Crystal record: Au4CuSn4 (I-42m)

This crystal was derived from Au4CuIn4 (I-42m) by replacing In by Sn.

Our DFT code relaxed the cell in PBEsol, with our DFT code's soft PAW datasets, plane waves to 420 eV, Gaussian smearing of 0.1 eV. A copy was also relaxed with the hybrid HSE06 (our DFT code), the machine-learned potential MACE-MPA-0 and r2SCAN (GPAW).

Computing times, on virtual CPUs of a shared AMD EPYC server
Method | k-points | One run
PBEsol (our DFT code) | 8×8×8 | 2 min on 1 CPU
r2SCAN (GPAW) | 8×8×8 | not given
HSE06 (our DFT code) | 8×8×8 | 3.5 min on 16 CPUs
HSEsol (our DFT code) | 8×8×8 | 3.6 min on 16 CPUs
MACE-MPA-0 | n/a | under 1 s on 1 CPU
One run is the wall time to compute the 9-atom cell from scratch, at fixed geometry with those k-points, plus any analysis of its bands, orbitals and charges, which differs between methods.

A machine-learned potential finds that this structure, once disturbed, distorts and gains at least 9 meV per atom. PBEsol: This metal's shear constants change too much with the k-mesh or smearing to give. HSE06 tends to make a metal's bands too wide and its moments too large, so a GGA is often nearer to measurement. The density of states is a broadened average over interpolated bands, and can be 20% or more from the value at the Fermi level itself.

Property | Method and value
Formation energy (eV/atom) | PBEsol gives −0.110, HSE06 gives −0.029, MACE-MPA-0 gives −0.110, r2SCAN gives −0.064
Volume per atom (Å³) | PBEsol gives 21.45, HSE06 gives 22.08, MACE-MPA-0 gives 22.85, r2SCAN gives 21.99
Bulk modulus (GPa) | PBEsol gives 90, MACE-MPA-0 gives 64
Density of states at E_F (states/eV per atom) | PBEsol gives 0.44, HSE06 gives 0.40, r2SCAN gives 0.43

It has no band gap in PBEsol, and the states at the Fermi level are mainly Sn p. It has none in HSE06 or HSEsol either.

At 0 K, MACE-MPA-0 finds no imaginary vibration in a supercell of 72 atoms.

Tetragonal, I-42m (No. 121), with a = 5.796 Å, c = 11.493 Å
Cu 2a (0, 0, 0)
Sn 8i (0.237, 0.237, 0.3670)
Au 8i (0.257, 0.257, 0.1255)